Relaxed structures: YAlN2

Films of YAlN2 were cut with (010) or (100) faces. Each has the bulk's composition, and bare surfaces. Indices refer to the conventional cell of the ordered crystal (Pna21). The in-plane lattice was held at the bulk's, and all atoms relaxed.

YAlN2 (Pna21), relaxed in PBEsol:
{"group": "Pna2_1", "cell": {"a": 5.947, "b": 7.006, "c": 5.215}, "sites": [["Al", "4a", 0.071, 0.1272, 0.0018], ["N", "4a", 0.0412, 0.1009, 0.3611], ["N", "4a", 0.1094, 0.6498, 0.4259], ["Y", "4a", 0.1049, 0.6213, 0.9812]]}

YAlN2 (Pna21), relaxed in r2SCAN:
{"group": "Pna2_1", "cell": {"a": 5.957, "b": 6.998, "c": 5.261}, "sites": [["Al", "4a", 0.0705, 0.1268, 0.0032], ["N", "4a", 0.0403, 0.0996, 0.3583], ["N", "4a", 0.1112, 0.6514, 0.4265], ["Y", "4a", 0.1059, 0.621, 0.9821]]}

The (010) surface of YAlN2 (Pna21), 10.5 Å film, relaxed in HSE06:
24
Lattice="5.2371 0 0 0 5.9589 0 0 0 22.1043" pbc="T T F"
N 3.091 2.406 6.618
Y 0.07 2.496 6.559
N 0.729 0.466 6.891
Al 2.498 0.758 7.044
N 3.353 5.739 8.296
Y 2.722 3.642 8.434
Al 5.227 5.606 8.387
N 0.352 3.652 8.528
N 0.405 0.658 9.996
Al 0.001 2.559 10.122
Y 2.725 0.662 10.269
N 3.389 2.747 10.393
N 0.77 3.212 11.712
Y 0.107 5.297 11.835
Al 2.619 3.4 11.983
N 3.024 5.301 12.109
N 2.97 2.307 13.577
Al 2.609 0.353 13.717
Y 0.103 2.317 13.67
N 0.735 0.219 13.808
Al 5.116 5.201 15.061
N 3.348 5.493 15.213
Y 2.689 3.463 15.546
N 0.473 3.553 15.487

The (010) surface of YAlN2 (Pna21), 10.5 Å film, relaxed in PBEsol:
24
Lattice="5.2147 0 0 0 5.9472 0 0 0 22.1043" pbc="T T F"
Y 0.077 2.515 6.543
N 3.082 2.423 6.608
N 0.709 0.48 6.875
Al 2.489 0.765 7.035
N 3.332 5.726 8.299
Y 2.71 3.629 8.435
Al 5.211 5.594 8.383
N 0.349 3.639 8.514
N 0.407 0.649 9.997
Al 0.009 2.551 10.115
Y 2.713 0.655 10.264
N 3.369 2.74 10.388
N 0.761 3.207 11.717
Y 0.106 5.293 11.84
Al 2.616 3.396 11.99
N 3.014 5.298 12.107
N 2.957 2.308 13.59
Al 2.604 0.353 13.721
Y 0.102 2.318 13.669
N 0.725 0.221 13.805
Al 5.096 5.182 15.07
N 3.316 5.468 15.23
N 0.475 3.524 15.496
Y 2.684 3.432 15.561

The (010) surface of YAlN2 (Pna21), 10.5 Å film, relaxed in r2SCAN:
24
Lattice="5.2618 0 0 0 5.9565 0 0 0 22.1043" pbc="T T F"
Y 0.07 2.503 6.549
N 3.108 2.405 6.612
N 0.737 0.465 6.893
Al 2.51 0.755 7.035
N 3.375 5.74 8.29
Y 2.729 3.64 8.433
Al 5.249 5.602 8.385
N 0.351 3.652 8.529
N 0.405 0.659 9.989
Al 5.261 2.557 10.12
Y 2.731 0.662 10.27
N 3.413 2.749 10.399
N 0.782 3.207 11.705
Y 0.1 5.295 11.834
Al 2.63 3.4 11.985
N 3.036 5.298 12.115
N 2.982 2.305 13.575
Al 2.618 0.355 13.72
Y 0.098 2.317 13.671
N 0.744 0.217 13.815
Al 5.141 5.202 15.069
N 3.368 5.491 15.212
N 0.478 3.552 15.492
Y 2.701 3.454 15.556

The (100) surface of YAlN2 (Pna21), 11.9 Å film, relaxed in HSE06:
32
Lattice="6.9919 0 0 0 5.2371 0 0 0 23.2219" pbc="T T F"
Y 5.966 2.698 6.37
N 5.837 0.585 6.569
N 2.709 0.749 7.321
Al 2.555 2.513 7.333
N 4.173 3.367 7.44
Al 4.367 0.028 7.612
Y 0.666 0.133 7.795
N 0.817 3.006 7.779
N 4.73 0.325 9.533
Y 4.602 2.674 9.575
Al 0.9 2.577 9.788
N 0.696 0.743 9.936
Y 2.718 0.082 10.532
N 2.576 2.977 10.608
N 6.427 3.346 10.597
Al 6.199 5.199 10.691
Al 2.703 2.58 12.531
N 6.072 0.359 12.614
N 2.931 0.728 12.625
Y 6.214 2.7 12.69
N 4.192 3.362 13.286
Al 4.396 5.196 13.434
Y 1.106 0.056 13.647
N 1.234 2.944 13.689
N 4.313 0.388 15.442
Y 4.162 2.751 15.427
Al 0.871 2.646 15.61
N 0.677 0.749 15.781
N 6.205 3.368 15.901
Al 6.051 5.132 15.888
N 2.341 3.203 16.653
Y 2.47 0.08 16.852

The (100) surface of YAlN2 (Pna21), 11.9 Å film, relaxed in PBEsol:
32
Lattice="7.0064 0 0 0 5.2147 0 0 0 23.2219" pbc="T T F"
Y 5.951 2.71 6.378
N 5.801 0.593 6.563
Al 2.523 2.501 7.508
N 4.169 3.337 7.471
N 2.668 0.717 7.618
Al 4.374 0.023 7.659
N 0.736 2.986 7.841
Y 0.556 0.148 7.898
N 4.852 0.301 9.541
Y 4.706 2.661 9.607
Al 0.899 2.577 9.851
N 0.702 0.749 10.023
Y 2.762 0.089 10.399
N 2.632 2.975 10.513
N 6.478 3.328 10.724
Al 6.242 5.177 10.795
Al 2.739 2.569 12.427
N 2.975 0.721 12.498
N 6.135 0.367 12.709
Y 6.265 2.697 12.823
N 4.205 3.356 13.199
Al 4.402 5.184 13.371
Y 1.203 0.054 13.615
N 1.348 2.908 13.681
Y 4.059 2.756 15.324
N 4.239 0.378 15.381
Al 0.871 2.631 15.563
N 6.171 3.324 15.604
Al 6.027 5.108 15.714
N 0.666 0.729 15.751
N 2.298 3.2 16.659
Y 2.448 0.102 16.844

The (100) surface of YAlN2 (Pna21), 11.9 Å film, relaxed in r2SCAN:
32
Lattice="6.9978 0 0 0 5.2618 0 0 0 23.2219" pbc="T T F"
Y 5.976 2.711 6.361
N 5.838 0.594 6.573
N 2.716 0.759 7.32
Al 2.557 2.525 7.318
N 4.172 3.39 7.434
Al 4.371 0.025 7.611
Y 0.667 0.129 7.795
N 0.823 3.02 7.784
N 4.734 0.323 9.529
Y 4.602 2.679 9.571
Al 0.902 2.588 9.785
N 0.694 0.754 9.939
Y 2.72 0.074 10.538
N 2.574 2.989 10.615
N 6.435 3.368 10.589
Al 6.202 5.221 10.689
Al 2.703 2.59 12.533
N 6.073 0.358 12.606
N 2.936 0.737 12.633
Y 6.219 2.705 12.684
N 4.192 3.385 13.283
Al 4.401 5.219 13.437
Y 1.103 0.049 13.651
N 1.235 2.954 13.693
N 4.322 0.389 15.438
Y 4.166 2.759 15.427
Al 0.872 2.656 15.611
N 0.673 0.759 15.788
N 6.215 3.39 15.902
Al 6.056 5.156 15.904
N 2.339 3.224 16.649
Y 2.477 0.081 16.861
